Relaxed structures from a DFT study of interstitial H in SiC (F-43m)

They can include metastable forms and reference structures, such as a clean host or a free molecule. Learned potentials proposed many of the starting structures, and made any amorphous part.

A periodic cell (C36HSi36, charge +1), relaxed in r2SCAN:
73
Lattice="0 -4.3567 8.7134 8.7134 0 4.3567 -4.3567 8.7134 0" pbc="T T T"
C 1.123 1.112 1.112
C -1.106 3.277 1.081
H 1.707 1.789 1.776
Si 2.22 -0.087 2.215
Si -0.1 2.223 2.222
Si -2.192 4.367 2.183
Si 0.011 6.524 2.182
C 1.083 -1.102 3.276
C -1.105 1.083 3.278
C 3.263 1.08 3.26
C 1.08 3.262 3.261
C -1.09 5.445 3.269
C 3.268 5.445 3.268
C 1.093 7.623 3.267
Si -0.001 -0.001 4.364
Si 4.363 -0.002 4.358
Si 2.175 2.175 4.365
Si 6.523 2.181 4.354
Si -0.001 4.362 4.362
Si 4.355 4.354 4.354
Si -2.176 6.527 4.367
Si 2.181 6.536 4.354
C 3.269 -1.089 5.443
C 1.086 1.09 5.444
C 5.444 1.089 5.444
C -1.091 3.267 5.447
C 3.266 3.266 5.441
C -3.269 5.443 5.448
C 1.096 5.447 5.442
C 5.44 5.445 5.444
C 3.277 7.636 5.455
Si 0 -2.175 6.526
Si 2.183 0.01 6.525
Si 6.525 0.002 6.537
Si -0.002 2.178 6.536
Si 4.355 2.18 6.533
Si -2.177 4.356 6.529
Si 2.179 4.354 6.534
Si 0.012 6.54 6.524
Si 4.354 6.527 6.539
C 1.086 -1.081 7.61
C 5.446 -1.09 7.623
C -1.092 1.086 7.622
C 3.268 1.09 7.622
C -3.262 3.28 7.639
C 1.089 3.265 7.622
C 5.442 3.269 7.625
C -1.076 5.439 7.609
C 3.265 5.443 7.623
Si 2.223 -2.141 8.624
Si 6.536 -2.179 8.71
Si 0 0.007 8.71
Si 4.361 0.007 8.71
Si -2.178 2.168 8.714
Si 2.18 2.179 8.711
Si 6.522 2.185 8.724
Si 0.01 4.352 8.712
Si 4.354 4.357 8.714
C 5.451 -3.271 9.801
C 3.264 -1.095 9.792
C 7.621 -1.091 9.8
C 1.091 1.086 9.799
C 5.442 1.091 9.809
C -1.079 3.25 9.797
C 3.267 3.267 9.804
Si 4.367 -2.184 10.884
Si 2.177 0.01 10.886
Si 6.533 -0.001 10.89
Si 4.352 2.18 10.893
Si 2.181 4.354 10.892
C 7.633 -3.259 11.99
C 5.441 -1.093 11.976
Si 4.334 4.343 13.054

A periodic cell (C36HSi36, charge -1), relaxed in r2SCAN:
73
Lattice="0 -4.3567 8.7134 8.7134 0 4.3567 -4.3567 8.7134 0" pbc="T T T"
C 1.084 1.093 1.089
C -1.095 3.273 1.095
Si 2.164 0.007 2.193
Si -0.008 2.183 2.175
Si -2.186 4.357 2.191
Si 2.174 4.363 2.186
Si -0.008 6.545 2.18
C -1.098 1.094 3.217
C 1.067 -1.069 3.287
C 3.266 1.099 3.266
C 1.082 3.273 3.274
C -1.096 5.46 3.267
C 3.258 5.451 3.278
C 1.083 7.63 3.273
Si 4.347 0.009 4.36
Si 8.708 0.002 4.363
Si -0.053 0.051 4.409
Si -2.14 2.141 4.406
Si 2.186 2.185 4.364
Si 6.526 2.195 4.355
Si -0.007 4.377 4.361
Si 4.363 4.365 4.358
Si -2.194 6.548 4.36
Si 2.175 6.539 4.364
H -1.095 1.095 5.449
C 1.139 1.094 5.45
C 5.434 1.096 5.444
C -1.094 3.328 5.449
C 3.271 3.277 5.449
C 3.26 7.624 5.448
C 3.266 -1.09 5.451
C -3.275 5.45 5.452
C 1.09 5.454 5.451
C 5.437 5.454 5.46
Si -0.01 -2.184 6.54
Si 4.354 -2.176 6.54
Si 2.182 0.007 6.537
Si 6.527 0.008 6.528
Si -0.05 2.139 6.495
Si 4.359 2.188 6.547
Si -2.182 4.373 6.538
Si 2.169 4.353 6.539
Si 4.35 6.546 6.551
C 1.081 -1.084 7.629
C 5.439 -1.083 7.63
C 3.261 1.095 7.628
C -3.273 3.272 7.628
C 1.068 3.26 7.614
C 5.454 3.26 7.641
C 3.259 5.441 7.624
C -1.095 5.455 7.633
C -1.095 1.094 7.684
Si 2.172 -2.175 8.719
Si 6.529 -2.188 8.716
Si -0.007 0.009 8.729
Si 4.34 0.008 8.721
Si -2.185 2.182 8.732
Si 2.165 2.188 8.71
Si -0.007 4.354 8.71
Si 4.358 4.356 8.714
C 5.43 -3.268 9.803
C 3.255 -1.088 9.807
C 7.614 -1.141 9.808
C 1.09 1.096 9.813
C 5.384 1.096 9.807
C -1.1 3.28 9.813
C 3.254 3.279 9.805
Si 4.359 -2.165 10.895
Si 6.573 0.051 10.853
Si 4.339 2.186 10.894
Si 2.169 4.366 10.894
C 7.616 -3.268 11.993
C 5.453 -1.069 11.971

A periodic cell (C36HSi36, atomic moments summing to 0.5 μB), relaxed in r2SCAN:
73
Lattice="0 -4.3567 8.7134 8.7134 0 4.3567 -4.3567 8.7134 0" pbc="T T T"
C 1.084 1.094 1.093
C -1.095 3.273 1.094
Si 2.172 0.006 2.183
Si -0.003 2.187 2.178
Si -2.184 4.364 2.182
Si 2.174 4.364 2.183
Si -0.005 6.543 2.181
C -1.096 1.094 3.249
C 1.085 -1.088 3.269
C 3.261 1.093 3.27
C 1.083 3.273 3.271
C -1.095 5.453 3.268
C 3.26 5.452 3.273
C 1.083 7.63 3.272
Si -0.006 0.005 4.36
Si 4.348 0.005 4.361
Si 8.707 0.006 4.364
Si 2.178 2.187 4.359
Si 6.528 2.184 4.365
Si -0.003 4.369 4.357
Si 4.35 4.364 4.363
Si -2.184 6.539 4.361
Si 2.172 6.542 4.361
C 3.262 -1.087 5.45
H -1.101 1.094 5.446
C 1.105 1.093 5.45
C 5.435 1.094 5.45
C -1.096 3.296 5.449
C 1.085 5.452 5.45
C 3.26 7.627 5.449
C 3.26 3.274 5.45
C -3.275 5.452 5.451
C 5.438 5.452 5.451
Si -0.005 -2.178 6.544
Si 4.351 -2.175 6.539
Si 2.178 0.002 6.542
Si 6.525 0.004 6.534
Si -0.006 2.184 6.54
Si 4.349 2.185 6.539
Si -2.186 4.369 6.543
Si 2.172 4.364 6.539
Si 4.349 6.54 6.54
C 1.083 -1.084 7.63
C 5.438 -1.084 7.628
C 3.261 1.095 7.629
C -3.274 3.275 7.63
C 1.086 3.277 7.632
C 5.435 3.277 7.625
C -1.096 5.452 7.631
C 3.26 5.451 7.627
C -1.095 1.094 7.652
Si 2.173 -2.173 8.719
Si 6.525 -2.178 8.716
Si -0.002 0.005 8.725
Si 4.346 0.004 8.717
Si -2.187 2.188 8.725
Si 2.174 2.185 8.72
Si 6.528 2.187 8.716
Si -0.007 4.364 8.719
Si 4.349 4.365 8.719
C 5.437 -3.262 9.808
C 3.26 -1.085 9.808
C 7.616 -1.106 9.808
C 1.086 1.096 9.809
C 5.417 1.095 9.808
C -1.095 3.275 9.807
C 3.26 3.277 9.808
Si 4.35 -2.172 10.897
Si 6.527 0.006 10.9
Si 4.345 2.19 10.9
Si 2.172 4.366 10.898
C 7.617 -3.263 11.99
C 5.436 -1.087 11.99

A periodic cell (C36HSi36, charge +1), relaxed in r2SCAN:
73
Lattice="0 -4.3567 8.7134 8.7134 0 4.3567 -4.3567 8.7134 0" pbc="T T T"
Si -4.345 8.69 0.007
C 1.088 1.081 1.093
C -1.1 3.246 1.085
Si 2.175 -0.01 2.18
Si 0.005 2.166 2.189
Si -2.191 4.349 2.188
Si 2.165 4.35 2.181
Si -0.009 6.524 2.178
C 1.088 -1.095 3.27
C -1.095 1.082 3.269
C 3.27 1.086 3.281
C 1.082 3.262 3.271
C -1.098 5.435 3.264
C 3.241 5.454 3.262
C 1.077 7.616 3.269
H 6.138 3.754 4.049
Si 0.004 -0.001 4.355
Si 4.344 -0.022 4.363
Si 6.588 2.048 4.411
Si 2.166 2.173 4.362
Si -0.008 4.354 4.359
Si 4.266 4.399 4.385
Si -2.184 6.524 4.359
Si 2.159 6.538 4.365
C 3.258 -1.103 5.449
C 1.085 1.085 5.45
C -1.095 3.263 5.446
C -3.273 5.435 5.448
C 1.081 5.439 5.45
C 5.428 5.435 5.443
C 3.262 7.617 5.449
C 5.431 1.064 5.458
C 3.251 3.261 5.453
Si 0.007 -2.186 6.536
Si 2.175 -0.008 6.534
Si -0.003 2.179 6.536
Si 4.348 2.174 6.544
Si -2.181 4.35 6.538
Si 2.163 4.356 6.548
Si -0.008 6.526 6.539
Si 4.351 6.534 6.544
Si 6.533 -0.021 6.553
C 1.091 -1.1 7.628
C 5.439 -1.101 7.631
C -1.097 1.076 7.619
C 3.259 1.08 7.623
C -3.27 3.254 7.623
C 1.081 3.261 7.633
C 5.437 3.262 7.623
C -1.092 5.438 7.631
C 3.263 5.438 7.629
Si 2.18 -2.189 8.72
Si 6.532 -2.187 8.714
Si 0.006 -0.012 8.708
Si 4.352 -0.005 8.708
Si -2.185 2.174 8.712
Si 2.17 2.166 8.715
Si 6.533 2.183 8.707
Si -0.009 4.348 8.719
Si 4.35 4.349 8.718
C 5.449 -3.269 9.819
C 3.28 -1.092 9.822
C 7.627 -1.099 9.797
C 1.079 1.075 9.803
C 5.435 1.094 9.787
C -1.096 3.257 9.805
C 3.26 3.255 9.8
Si 6.56 0.037 10.818
Si 4.339 -2.214 10.889
Si 4.35 2.177 10.89
Si 2.174 4.331 10.891
C 7.631 -3.296 11.974
C 5.458 -1.047 11.993

A periodic cell (C72HSi72, charge +1), relaxed in r2SCAN:
145
Lattice="-8.7134 -6.535 6.535 -8.7134 -6.535 -6.535 8.7134 -6.535 6.535" pbc="T T T"
C -9.794 -7.615 -5.439
Si -6.492 -6.626 -4.32
C -7.63 -7.638 -3.259
C -5.451 -5.456 -3.274
Si -10.891 -8.716 -2.179
Si -6.533 -8.728 -2.168
Si -8.716 -6.54 -2.169
Si -4.352 -6.54 -2.174
C -11.981 -9.805 -1.091
C -7.627 -9.808 -1.087
C -3.27 -9.803 -1.092
C -9.805 -7.627 -1.089
C -5.447 -7.626 -1.091
C -3.269 -5.445 -1.092
Si -10.888 -10.894 -0.002
Si -6.537 -10.896 0.001
Si -2.192 -10.89 -0.004
Si -8.714 -8.717 0.002
Si -4.36 -8.715 0
Si -6.537 -6.538 0.001
Si -2.179 -6.534 -0.002
Si -4.356 -4.357 -0.001
Si -2.18 -2.18 -0.004
C -11.979 -11.985 1.086
C -7.626 -11.982 1.089
C -3.269 -11.982 1.089
C 1.125 -11.958 1.113
C -9.805 -9.804 1.09
C -5.447 -9.803 1.088
C -1.106 -9.793 1.08
C -7.626 -7.626 1.089
C -3.272 -7.622 1.085
C 1.088 -7.626 1.085
C -5.447 -5.446 1.086
C -1.088 -5.447 1.086
C -3.264 -3.266 1.089
C 1.09 -3.269 1.089
H 1.699 -11.28 1.777
Si -10.887 -13.073 2.178
Si -6.536 -13.069 2.175
Si -2.192 -13.073 2.18
Si -13.059 -10.897 2.173
Si -8.713 -10.892 2.179
Si -4.363 -10.893 2.177
Si -0.105 -10.848 2.223
Si -10.891 -8.715 2.178
Si -6.537 -8.715 2.176
Si -2.193 -8.702 2.181
Si 2.176 -8.703 2.173
Si -8.713 -6.537 2.177
Si -4.359 -6.534 2.175
Si -0.001 -6.535 2.176
Si -2.176 -4.359 2.174
Si 2.178 -4.362 2.179
Si -0.001 -2.189 2.18
C -11.981 -14.161 3.266
C -7.626 -14.157 3.263
C -3.269 -14.163 3.268
C -9.804 -11.98 3.267
C -5.447 -11.982 3.267
C -1.106 -11.989 3.277
C -11.984 -9.804 3.266
C -7.624 -9.8 3.271
C -3.271 -9.804 3.266
C 1.079 -9.81 3.259
C -9.802 -7.623 3.269
C -5.447 -7.626 3.265
C -1.09 -7.626 3.264
C 3.266 -7.628 3.266
C -3.264 -5.449 3.261
C 1.088 -5.45 3.266
C -1.09 -3.27 3.266
C 3.268 -3.271 3.268
Si -6.532 -15.238 4.343
Si -6.533 -6.537 4.346
Si -4.344 -4.355 4.341
Si -10.891 -15.249 4.355
Si -8.714 -13.068 4.354
Si -4.359 -13.07 4.355
Si -10.891 -10.892 4.356
Si -6.536 -10.893 4.355
Si -2.194 -10.889 4.369
Si 2.175 -10.897 4.367
Si -8.716 -8.714 4.356
Si -4.36 -8.715 4.355
Si -0.005 -8.709 4.361
Si 4.356 -8.715 4.355
Si -2.177 -6.536 4.354
Si 2.177 -6.536 4.357
Si 0 -4.362 4.356
Si 4.355 -4.361 4.357
C -7.629 -16.33 5.432
C -9.804 -14.159 5.443
C -5.446 -14.161 5.444
C -7.625 -11.981 5.445
C -3.272 -11.985 5.449
C 1.087 -11.984 5.445
C -9.802 -9.801 5.447
C -5.447 -9.805 5.445
C -1.09 -9.806 5.444
C 3.266 -9.805 5.442
C -3.266 -7.628 5.442
C 1.089 -7.627 5.443
C 5.447 -7.624 5.446
C -5.432 -5.454 5.429
C -1.09 -5.449 5.444
C 3.267 -5.448 5.445
C -9.795 -18.509 5.455
C -7.62 -7.611 5.459
Si -6.49 -17.39 6.442
Si -8.715 -15.24 6.53
Si -4.351 -15.245 6.53
Si -6.535 -13.069 6.532
Si -2.179 -13.072 6.537
Si -8.713 -10.894 6.534
Si -4.359 -10.895 6.537
Si -0.002 -10.893 6.537
Si -6.534 -8.724 6.534
Si -2.177 -8.716 6.535
Si 2.178 -8.714 6.535
Si -4.345 -6.541 6.531
Si 0.001 -6.536 6.534
Si 4.353 -6.537 6.534
Si 8.691 -6.549 6.52
C -5.45 -16.345 7.614
C -3.269 -14.162 7.625
C -5.447 -11.983 7.625
C -1.089 -11.984 7.623
C -3.264 -9.809 7.622
C 1.089 -9.804 7.621
C -5.434 -7.642 7.618
C -1.089 -7.626 7.622
C 3.267 -7.625 7.623
Si -4.356 -13.071 8.713
Si -2.176 -10.896 8.712
Si 2.178 -10.891 8.709
Si -4.345 -8.729 8.716
Si 0.001 -8.714 8.71
Si 4.356 -8.714 8.71
C -3.265 -11.981 9.805
C 1.09 -11.981 9.801
C -1.09 -9.803 9.8
C 3.268 -9.803 9.799
Si -2.18 -13.074 10.89
Si -0.001 -10.89 10.881

A periodic cell (C72HSi72, charge -1), relaxed in r2SCAN:
145
Lattice="-8.7134 -6.535 6.535 -8.7134 -6.535 -6.535 8.7134 -6.535 6.535" pbc="T T T"
Si -6.533 -6.533 -4.356
C -7.623 -7.624 -3.269
C -5.446 -5.442 -3.267
Si -10.889 -8.714 -2.178
Si -6.536 -8.712 -2.178
Si -8.712 -6.537 -2.179
Si -4.359 -6.533 -2.178
C -14.159 -11.976 -1.084
C -11.981 -9.801 -1.089
C -7.629 -9.802 -1.094
C -3.262 -9.803 -1.095
C -9.8 -7.625 -1.088
C -5.446 -7.619 -1.094
C -3.267 -5.446 -1.089
Si -8.713 -13.068 0.003
Si -4.353 -13.062 0.009
Si -10.892 -10.891 -0.002
Si -6.534 -10.891 -0.01
Si -2.186 -10.895 0.008
Si -8.705 -8.71 0.008
Si -4.357 -8.714 -0.011
Si -6.538 -6.543 0.009
Si -2.178 -6.537 0.003
Si -4.358 -4.357 -0.001
Si -2.178 -2.179 0.001
C -5.445 -9.802 1.035
C -14.159 -14.153 1.094
C -11.981 -11.982 1.088
C -7.623 -11.98 1.091
C -3.277 -11.971 1.1
C 1.089 -11.981 1.089
C -9.807 -9.802 1.083
C -1.085 -9.803 1.083
C -7.614 -7.634 1.101
C -3.268 -7.626 1.09
C 1.09 -7.623 1.088
C -5.445 -5.441 1.084
C -1.087 -5.445 1.088
C -3.268 -3.268 1.089
C 1.084 -3.267 1.094
C -1.09 -1.088 1.089
Si -10.893 -13.072 2.179
Si -6.534 -13.081 2.18
Si -2.186 -13.062 2.175
Si -13.069 -10.892 2.177
Si -8.725 -10.891 2.179
Si -0.002 -10.893 2.177
Si -4.398 -10.85 2.22
Si -6.494 -8.755 2.22
Si -10.889 -8.712 2.177
Si -2.167 -8.714 2.179
Si 2.178 -8.713 2.178
Si -8.705 -6.542 2.175
Si -4.356 -6.524 2.18
Si 0.001 -6.533 2.179
Si -2.175 -4.356 2.178
Si 2.178 -4.357 2.178
Si -0.002 -2.178 2.178
C -11.982 -14.159 3.269
C -7.63 -14.165 3.268
C -3.261 -14.165 3.268
C -9.807 -11.987 3.268
C -5.445 -12.035 3.268
C -1.085 -11.986 3.267
C -11.979 -9.803 3.268
C -7.678 -9.803 3.268
H -5.445 -9.803 3.267
C -3.213 -9.802 3.268
C 1.088 -9.802 3.268
C -9.806 -7.619 3.268
C -5.446 -7.57 3.268
C -1.084 -7.618 3.268
C 3.268 -7.627 3.268
C -3.261 -5.44 3.267
C 1.091 -5.446 3.269
C -1.088 -3.268 3.267
C 3.268 -3.268 3.268
Si -6.493 -10.851 4.316
Si -4.397 -8.754 4.316
Si -10.889 -15.248 4.357
Si -6.535 -15.247 4.357
Si -8.706 -13.063 4.361
Si -4.356 -13.081 4.356
Si -10.889 -10.893 4.358
Si -2.166 -10.891 4.357
Si 2.178 -10.892 4.358
Si -8.724 -8.714 4.356
Si -0.002 -8.712 4.359
Si 4.358 -8.713 4.358
Si -6.535 -6.524 4.356
Si -2.186 -6.542 4.361
Si 2.181 -6.537 4.357
Si -4.356 -4.358 4.357
Si -0.002 -4.357 4.357
Si 4.358 -4.358 4.357
C -9.804 -18.515 5.447
C -7.623 -16.338 5.447
C -9.801 -14.159 5.446
C -7.614 -11.971 5.435
C -3.268 -11.98 5.445
C 1.09 -11.982 5.447
C 3.268 -9.802 5.444
C -7.623 -7.625 5.445
C -3.277 -7.634 5.435
C 1.09 -7.623 5.446
C 5.446 -7.623 5.447
C 3.268 -5.451 5.441
C -1.09 -5.447 5.446
C -5.445 -14.164 5.451
C -9.806 -9.803 5.452
C -5.446 -9.802 5.5
C -1.084 -9.802 5.452
Si -6.533 -17.426 6.537
Si -8.713 -15.249 6.534
Si -4.358 -15.248 6.536
Si -6.538 -13.062 6.527
Si -2.177 -13.068 6.533
Si -8.705 -10.896 6.527
Si -4.357 -10.89 6.546
Si 0.001 -10.891 6.537
Si -6.534 -8.714 6.546
Si -2.186 -8.71 6.527
Si 2.181 -8.713 6.534
Si -8.713 -6.537 6.533
Si -4.353 -6.543 6.527
C -5.446 -16.337 7.627
C -3.267 -14.159 7.624
C -5.445 -11.986 7.629
C -1.087 -11.982 7.625
C -3.262 -9.802 7.63
C 1.09 -9.801 7.624
C -1.091 -7.625 7.624
C 3.267 -7.628 7.619
Si -4.358 -13.072 8.714
Si -2.175 -10.892 8.714
Si 2.178 -10.893 8.713
Si -4.356 -8.712 8.713
Si -0.002 -8.713 8.713
Si 4.358 -8.713 8.713
C -3.268 -11.981 9.801
C 1.083 -11.975 9.803
C -1.089 -9.802 9.803
C 3.268 -9.802 9.803
Si -2.179 -13.068 10.891
Si -0.002 -10.891 10.892

A periodic cell (C72HSi72, atomic moments summing to 0.5 μB), relaxed in r2SCAN:
145
Lattice="-8.7134 -6.535 6.535 -8.7134 -6.535 -6.535 8.7134 -6.535 6.535" pbc="T T T"
Si -8.714 -8.712 -4.355
Si -6.536 -6.533 -4.355
C -7.623 -7.624 -3.267
C -5.446 -5.444 -3.268
Si -10.89 -8.714 -2.177
Si -6.534 -8.713 -2.178
Si -8.712 -6.536 -2.178
Si -4.356 -6.533 -2.18
C -14.16 -11.979 -1.086
C -11.982 -9.802 -1.089
C -7.626 -9.802 -1.091
C -3.265 -9.802 -1.092
C -9.802 -7.625 -1.089
C -5.446 -7.62 -1.092
C -3.267 -5.445 -1.09
Si -0.001 -13.068 0.002
Si -10.893 -10.892 -0.002
Si -6.537 -10.895 -0.008
Si -2.178 -10.891 -0.001
Si -8.712 -8.712 0
Si -4.352 -8.709 -0.009
Si -6.536 -6.534 0
Si -2.177 -6.534 -0.002
Si -4.357 -4.355 -0.002
Si 0 -4.358 0.001
Si -2.18 -2.178 0.002
C -14.16 -14.156 1.091
C -11.981 -11.981 1.089
C -7.624 -11.981 1.088
C -3.266 -11.98 1.088
C 1.089 -11.98 1.09
C -9.804 -9.802 1.085
C -5.445 -9.801 1.061
C -1.087 -9.802 1.085
C -7.624 -7.623 1.089
C -3.267 -7.622 1.089
C 1.089 -7.624 1.089
C -5.445 -5.444 1.086
C -1.09 -5.445 1.09
C -3.269 -3.268 1.09
C 1.086 -3.268 1.093
C -1.089 -1.089 1.09
Si -10.893 -13.072 2.177
Si -6.538 -13.078 2.174
Si -2.178 -13.069 2.178
Si -13.069 -10.891 2.178
Si -8.722 -10.896 2.174
Si -4.357 -10.889 2.18
Si -0.002 -10.891 2.178
Si -10.89 -8.714 2.179
Si -6.533 -8.716 2.181
Si -2.17 -8.709 2.174
Si 2.177 -8.714 2.178
Si -8.714 -6.535 2.178
Si -4.354 -6.527 2.176
Si 0.001 -6.533 2.178
Si -2.177 -4.355 2.179
Si 2.179 -4.357 2.179
C -11.982 -14.16 3.267
C -7.626 -14.161 3.267
C -3.264 -14.161 3.267
C -9.804 -11.984 3.267
C -5.445 -12.008 3.267
C -1.088 -11.983 3.268
C -11.979 -9.803 3.267
C -7.652 -9.803 3.267
H -5.449 -9.804 3.265
C -3.24 -9.801 3.268
C 1.088 -9.802 3.268
C -9.804 -7.621 3.268
C -5.447 -7.597 3.269
C -1.087 -7.621 3.267
C 3.268 -7.627 3.268
C -3.265 -5.444 3.268
C 1.09 -5.446 3.268
C -1.089 -3.268 3.268
C 3.268 -3.267 3.268
Si -8.714 -17.425 4.357
Si -10.89 -15.247 4.355
Si -6.534 -15.247 4.356
Si -8.713 -13.07 4.357
Si -4.352 -13.078 4.36
Si -10.89 -10.892 4.356
Si -6.532 -10.89 4.355
Si -2.171 -10.894 4.361
Si 2.177 -10.891 4.356
Si -8.722 -8.711 4.361
Si -4.359 -8.716 4.356
Si -0.002 -8.713 4.357
Si 4.358 -8.714 4.356
Si -6.54 -6.527 4.361
Si -2.178 -6.534 4.357
Si 2.178 -6.537 4.355
Si -4.357 -4.357 4.357
Si 0 -4.357 4.356
Si 4.357 -4.356 4.357
C -7.623 -16.337 5.445
C -9.802 -14.159 5.445
C -5.445 -14.161 5.448
C -7.625 -11.982 5.446
C -3.266 -11.982 5.447
C 1.089 -11.98 5.446
C -1.087 -9.802 5.45
C 3.268 -9.802 5.444
C -7.626 -7.624 5.447
C -3.267 -7.623 5.447
C 1.089 -7.625 5.445
C 5.447 -7.624 5.446
C -1.089 -5.446 5.446
C 3.269 -5.449 5.443
C -9.805 -9.803 5.45
C -5.447 -9.803 5.474
Si -6.535 -17.425 6.537
Si -8.712 -15.247 6.533
Si -4.356 -15.249 6.537
Si -6.536 -13.071 6.535
Si -2.177 -13.071 6.537
Si -4.355 -10.896 6.543
Si 0.001 -10.892 6.537
Si -6.54 -8.71 6.544
Si -2.179 -8.713 6.536
Si 2.178 -8.714 6.533
Si -4.357 -6.535 6.536
Si 0 -6.536 6.534
Si 4.359 -6.535 6.535
C -5.446 -16.337 7.625
C -3.267 -14.16 7.625
C -5.447 -11.985 7.627
C -1.089 -11.981 7.625
C -3.266 -9.803 7.626
C 1.09 -9.802 7.624
C -1.089 -7.625 7.624
C 3.268 -7.626 7.62
Si -4.356 -13.072 8.715
Si -2.178 -10.892 8.714
Si 2.179 -10.892 8.713
Si -4.357 -8.713 8.713
Si -0.001 -8.714 8.713
Si 4.357 -8.712 8.713
C -3.268 -11.981 9.803
C 1.086 -11.978 9.802
C -1.089 -9.802 9.802
C 3.268 -9.802 9.803
Si -2.179 -13.068 10.892
C -1.089 -11.98 11.98

A periodic cell (C72HSi72, charge +1), relaxed in r2SCAN:
145
Lattice="-8.7134 -6.535 6.535 -8.7134 -6.535 -6.535 8.7134 -6.535 6.535" pbc="T T T"
Si -6.547 -6.528 -4.346
C -7.626 -7.625 -3.267
C -5.447 -5.444 -3.266
Si -13.071 -10.881 -2.183
Si -10.889 -8.713 -2.181
Si -6.533 -8.713 -2.181
Si -8.713 -6.539 -2.177
Si -4.359 -6.534 -2.176
C -14.18 -11.962 -1.097
C -11.984 -9.8 -1.092
C -7.62 -9.803 -1.091
C -3.266 -9.805 -1.09
C -9.799 -7.627 -1.087
C -5.444 -7.628 -1.091
C -3.268 -5.447 -1.091
Si -13.159 -13.016 0.029
Si -10.895 -10.883 -0.007
Si -6.534 -10.894 -0.003
Si -2.178 -10.894 -0.001
Si -8.709 -8.717 0.001
Si -4.356 -8.717 -0.004
Si -0.003 -8.71 0
Si -6.53 -6.542 0
Si -2.178 -6.534 -0.004
Si -4.356 -4.357 -0.001
Si -2.178 -2.178 -0.005
Si -0.002 0 0
C -14.171 -14.16 1.092
C -11.99 -11.983 1.085
C -7.627 -11.986 1.085
C -3.265 -11.98 1.092
C 1.085 -11.977 1.09
C -9.804 -9.806 1.086
C -5.442 -9.805 1.09
C -1.091 -9.803 1.088
C -7.616 -7.629 1.095
C -3.267 -7.626 1.085
C 1.091 -7.623 1.085
C -5.444 -5.451 1.089
C -1.087 -5.443 1.083
C -3.267 -3.264 1.082
C 1.09 -3.267 1.084
C -1.089 -1.09 1.086
Si -13.072 -15.246 2.184
Si -10.897 -13.075 2.189
Si -6.535 -13.075 2.174
Si -2.178 -13.075 2.175
Si -13.076 -10.882 2.187
Si -8.715 -10.895 2.173
Si -4.357 -10.895 2.178
Si -0.004 -10.89 2.18
Si -10.893 -8.715 2.177
Si -6.528 -8.721 2.183
Si -2.176 -8.712 2.168
Si 2.177 -8.709 2.18
Si -8.71 -6.544 2.182
Si -4.352 -6.535 2.168
Si 0.011 -6.527 2.164
Si 2.181 -4.355 2.172
Si -2.171 -4.342 2.162
Si 0.002 -2.176 2.174
C -3.271 -5.43 3.247
C -11.983 -14.163 3.269
C -7.624 -14.162 3.266
C -3.266 -14.162 3.265
C -9.804 -11.985 3.262
C -5.444 -11.984 3.266
C -1.088 -11.987 3.265
C -11.981 -9.801 3.268
C -7.623 -9.806 3.266
C -3.257 -9.795 3.281
C 1.087 -9.802 3.268
C -9.803 -7.628 3.267
C -5.422 -7.622 3.29
C -1.082 -7.625 3.253
C 3.269 -7.623 3.267
C 1.094 -5.443 3.262
C -1.086 -3.265 3.264
C 3.27 -3.267 3.262
Si -6.536 -10.898 4.35
Si -2.146 -6.488 4.275
Si 0.01 -4.349 4.349
Si -10.89 -15.252 4.36
Si -6.536 -15.25 4.356
Si -8.714 -13.073 4.354
Si -4.357 -13.078 4.353
Si -10.894 -10.893 4.355
Si -2.176 -10.914 4.352
Si 2.178 -10.89 4.36
Si -8.715 -8.717 4.354
Si -4.363 -8.743 4.353
Si 0.009 -8.71 4.351
Si 4.356 -8.712 4.359
Si -6.544 -6.535 4.358
Si 2.182 -6.533 4.353
Si 4.358 -4.357 4.355
C -7.631 -16.333 5.446
C -9.804 -14.159 5.444
C -5.447 -14.161 5.443
C -7.622 -11.981 5.442
C -3.266 -11.989 5.444
C 1.095 -11.99 5.445
C -9.803 -9.804 5.441
C -1.073 -9.828 5.434
C 3.269 -9.804 5.447
C -7.626 -7.626 5.444
C 1.092 -7.627 5.442
C 5.446 -7.623 5.446
C -1.09 -5.448 5.436
C 3.27 -5.445 5.444
C -5.436 -9.8 5.452
C -3.249 -7.569 5.457
H -2.571 -7.131 6.222
Si -6.551 -17.409 6.541
Si -4.359 -15.246 6.535
Si -6.535 -13.072 6.53
Si -2.176 -13.078 6.536
Si -8.712 -10.89 6.528
Si -4.359 -10.914 6.534
Si 0.021 -10.915 6.543
Si -6.545 -8.714 6.534
Si 2.181 -8.717 6.535
Si 0.011 -6.54 6.526
Si 4.356 -6.535 6.535
Si -2.116 -8.844 6.587
C -5.449 -16.334 7.626
C -3.268 -14.161 7.624
C -5.446 -11.986 7.622
C -1.085 -11.989 7.626
C -3.274 -9.825 7.633
C 1.094 -9.809 7.626
C -1.093 -7.641 7.618
C 3.269 -7.627 7.622
Si -4.356 -13.074 8.714
Si -2.17 -10.914 8.73
Si 2.183 -10.899 8.716
Si 0.01 -8.726 8.722
Si 4.358 -8.714 8.71
C -3.268 -11.987 9.806
C 1.09 -11.986 9.803
C -1.088 -9.808 9.805
C 3.267 -9.803 9.801
Si -2.177 -13.075 10.894
Si 0.002 -10.896 10.895
C -1.089 -11.983 11.981
